Crystal record: Sn2Ge7Si3 (P3m1)

The starting structure is that of Ge (P6_3/mmc), with 1/4 of the Ge replaced by Si and 1/6 of the Ge replaced by Sn in one ordered arrangement.

How was it computed?
Structure relaxed by PBE in the program VASP. Relaxed separately: the machine-learned potential SevenNet-l3i5.

Computing times, on virtual CPUs of a shared server
Method | k-points | One run
PBE (VASP) | 8×8×2 | 3.8 min on 2 CPUs
SevenNet-l3i5 | n/a | under 1 s on 1 CPU
One run is the wall time to compute the 12-atom cell from scratch, at fixed geometry with those k-points, plus any analysis of its bands, orbitals and charges, which differs between methods.

Where are the atoms?
Trigonal, P3m1 (No. 156), with a = 4.109 Å, c = 20.367 Å
Si 1a (0, 0, 0.3171), 1a (0, 0, 0.8608), 1a (0, 0, 0.9773)
Ge 1b (1/3, 2/3, 0.0146), 1a (0, 0, 0.1981), 1b (1/3, 2/3, 0.3544), 1a (0, 0, 0.5179), 1b (1/3, 2/3, 0.4778), 1a (0, 0, 0.6412), 1b (1/3, 2/3, 0.6813)
Sn 1b (1/3, 2/3, 0.1463), 1b (1/3, 2/3, 0.8132)

What does the calculation predict?
Formation energy (eV/atom): PBE gives 0.083, SevenNet-l3i5 gives 0.064
Bulk modulus (GPa): SevenNet-l3i5 gives 57

mBJ in the program VASP has no result, as it failed a test of convergence.

What is known of its stability?
At 0 K, SevenNet-l3i5 finds no imaginary vibration in a supercell of 48 atoms. In PBE it is unstable against its elements.